Relaxed structures: Pt2Ni3

In Pt2Ni3, a fraction x of the Ni atoms was replaced by Pd. Every composition used one cell of 5 atoms with 3 of these sites, and the atoms and the lattice relaxed.

Pt2Ni3 (C2/m), spin-polarized, relaxed in LDA (SIESTA):
{"group": "C2/m", "cell": {"a": 8.049, "b": 3.661, "c": 5.706, "beta": 134.03}, "sites": [["Ni", "2c", 0, 0, 0.5], ["Ni", "4i", 0.1974, 0, 0.0925], ["Pt", "4i", 0.0922, 0.5, 0.2993]]}

Pt2Ni2Pd (Cm), spin-polarized, relaxed in LDA (SIESTA):
{"group": "Cm", "cell": {"a": 8.22, "b": 3.744, "c": 5.79, "beta": 133.56}, "sites": [["Ni", "2a", 0.301, 0.5, 0.9031], ["Ni", "2a", 0.4997, 0.5, 0.4962], ["Pd", "2a", 0.1982, 0, 0.0883], ["Pt", "2a", 0.1008, 0.5, 0.3117], ["Pt", "2a", 0.4003, 0, 0.7006]]}

Pt2NiPd2 (Cm), spin-polarized, relaxed in LDA (SIESTA):
{"group": "Cm", "cell": {"a": 8.474, "b": 3.799, "c": 5.998, "beta": 134.92}, "sites": [["Ni", "2a", 0.0969, 0, 0.2951], ["Pd", "2a", 0.3971, 0.5, 0.6999], ["Pd", "2a", 0.4982, 0, 0.4963], ["Pt", "2a", 0.2033, 0.5, 0.1064], ["Pt", "2a", 0.3044, 0, 0.9023]]}

Pt2Pd3 (C2/m), relaxed in PBEsol (VASP):
{"group": "C2/m", "cell": {"a": 8.667, "b": 3.887, "c": 6.134, "beta": 134.73}, "sites": [["Pd", "2d", 0, 0.5, 0.5], ["Pd", "4i", 0.1003, 0, 0.2991], ["Pt", "4i", 0.1996, 0.5, 0.0981]]}

Pt2Pd3 (C2/m), relaxed in LDA (SIESTA):
{"group": "C2/m", "cell": {"a": 8.601, "b": 3.86, "c": 6.084, "beta": 134.73}, "sites": [["Pd", "2d", 0, 0.5, 0.5], ["Pd", "4i", 0.1006, 0, 0.2994], ["Pt", "4i", 0.1998, 0.5, 0.0985]]}
